Orthorhombic Pb3ZrSn2O9 from first principles

This crystal was derived from Pb3ZrTi2O9 (Cmm2; itself made from PbTiO3 by substitution) by replacing Ti by Sn.

Structure relaxed by PBE in the program GPAW. Relaxed separately: the machine-learned potential MACE-MPA-0.

Computing times, on virtual CPUs of a shared server
Method | k-points | One run
PBE (GPAW) | 6×6×7 | 7.9 min on 8 CPUs
MACE-MPA-0 | n/a | under 1 s on 1 CPU
One run is the wall time to compute the 15-atom cell from scratch, at fixed geometry with those k-points, plus any analysis of its bands, orbitals and charges, which differs between methods.

A machine-learned potential finds that this structure, once disturbed, distorts and gains at least 11 meV per atom. Spin-orbit coupling is left out of the properties listed below, though the crystal holds Pb.

Method | Band gap (eV) | Formation energy (eV/atom) | Volume per atom (Å³)
PBE | 2.24 | −1.739 | 14.40
MACE-MPA-0 | n/a | −1.880 | 14.61

In PBE the gap is indirect; the valence edge is mainly O p and Pb s.

At 0 K, MACE-MPA-0 finds it unstable, with imaginary vibration at the zone centre (down to 64i cm⁻¹).

The crystal is orthorhombic, Cmm2 (No. 35), with a = 5.844 Å, b = 17.538 Å, c = 4.215 Å. Its sites are O 4c (1/4, 1/4, 0.509), 8f (0.254, 0.0836, 0.504), 4e (0, 0.3272, 0.969), 2a (0, 0, 0.972); Sn 4e (0, 0.3339, 0.451); Zr 2a (0, 0, 0.440); Pb 4e (0, 0.1724, 0.886), 2b (0, 1/2, 0.870). Zr has 6 O at 1.97 to 2.24 Å; Sn has 6 O at 2.04 to 2.19 Å; Pb has 8 O at 2.55 to 3.06 Å.